Computed properties of MgZnSb2O7 (C2)

MgZnSb2O7 was derived from Mg2V2O7 (C2/m) by replacing V by Sb, then replacing 50% of the Mg by Zn in an ordered pattern.

We optimised the atoms and lattice with plane-wave r2SCAN in our DFT code, keeping the symmetry. We then ran the hybrid HSE06 (VASP) on the result. For comparison we relaxed it with PBEsol (our DFT code).

Computing times, on virtual CPUs of a shared AMD EPYC server
Method | k-points | One run
r2SCAN (our DFT code) | 5×5×5 | 64 s on 1 CPU
PBEsol (our DFT code) | 5×5×5 | 42 s on 1 CPU
r2SCAN+D3(BJ)-ATM (our DFT code) | 5×5×5 | 46 s on 1 CPU
r2SCAN-L (VASP) | 5×5×5 | not given
HSE06 (VASP) | 3×3×3 | not given
HSEsol (our DFT code) | 3×3×3 | 54 s on 1 CPU
One run is the wall time to compute the 11-atom cell from scratch, at fixed geometry with those k-points, plus any analysis of its bands, orbitals and charges, which differs between methods.

Spin-orbit coupling is left out of the properties listed below, though the crystal holds Sb.

The crystal is monoclinic (C2). Its primitive cell in POSCAR format:
MgZnSb2O7
1.0
0.5703 -4.6209 3.1272
0.5703 4.6209 3.1272
-5.2131 0 0.216
O Zn Mg Sb
7 1 1 2
Direct
0.0137 0.9863 0.5
0.4193 0.4349 0.7222
0.5651 0.5807 0.2778
0.0574 0.411 0.199
0.9341 0.5862 0.8096
0.589 0.9426 0.801
0.4138 0.0659 0.1904
0.7104 0.2896 0
0.2978 0.7022 0
0.2643 0.2649 0.3773
0.7351 0.7357 0.6227

Mg has 6 O at 2.05 to 2.31 Å; Zn has 6 O at 1.99 to 2.49 Å; Sb has 5 O at 1.87 to 2.10 Å.

Property | r2SCAN | HSE06 | PBEsol
Band gap (eV) | 2.52 | 3.67 | 1.76
Formation energy (eV/atom) | −1.703 | n/a | −1.567
Volume per atom (Å³) | 13.80 | n/a | 13.93
Mean static permittivity | 10.2 | n/a | 10.8
Bulk modulus (GPa) | n/a | n/a | 76
Harmonic-mean electron mass (m_e) | 0.325 | n/a | 0.297

In r2SCAN the gap is indirect; the valence edge is mainly O p.

At 0 K, r2SCAN finds no imaginary vibration at the zone centre, though the machine-learned potential MACE-MPA-0 finds almost no stiffness against one strain.